Trigonal Ni2Ag2In5Bi from first principles

The starting structure is that of Ni2In3 (P-3m1), with 1/2 of the Ni replaced by Ag and 1/6 of the In replaced by Bi in one ordered arrangement.

We optimised the atoms and lattice with plane-wave r2SCAN in VASP, keeping the symmetry. For comparison we relaxed it with PBEsol (VASP) and the machine-learned potential PET-OMat-S.

Computing times, on virtual CPUs of a shared Intel Xeon server
Method | k-points | One run
r2SCAN (VASP) | 9×9×3 | not given
r2SCAN (GPAW) | 9×9×3 | 4.7 min on 8 CPUs
PBEsol (VASP) | 9×9×3 | not given
rSCAN (GPAW) | 9×9×3 | 4.5 min on 8 CPUs
PET-OMat-S | n/a | under 1 s on 1 CPU
One run is the wall time to compute the 10-atom cell from scratch, at fixed geometry with those k-points, plus any analysis of its bands, orbitals and charges, which differs between methods.

The properties listed below are for a state with no moment on Ni. The density of states is a broadened average over interpolated bands, and can be 20% or more from the value at the Fermi level itself. The k-mesh alone can make changes of about 3% in the density of states, so its trend here is hardly resolved.

The crystal is trigonal (P3m1). Its primitive cell in extended XYZ format, in Å:
10
Lattice="4.545 0 0 -2.2725 3.9361 0 0 0 11.8431" pbc="T T T"
Ni 2.273 1.312 0.979
Ni 2.273 1.312 6.302
Ag 0 0 4.867
Ag 0 0 11.071
In 0 0 2.054
In 2.273 1.312 3.647
In 0 2.624 0.414
In 2.273 1.312 9.963
In 0 2.624 6.042
Bi 0 0 7.955

Formation energy (eV/atom): r2SCAN gives −0.002, PBEsol gives −0.011, PET-OMat-S gives 0.001
Volume per atom (Å³): r2SCAN gives 21.19, PBEsol gives 20.61, PET-OMat-S gives 21.79
Bulk modulus (GPa): PET-OMat-S gives 61
Density of states at E_F (states/eV per atom): r2SCAN gives 0.46, PBEsol gives 0.47

It has no band gap in r2SCAN.

At 0 K, PET-OMat-S finds no imaginary vibration in a supercell of 40 atoms.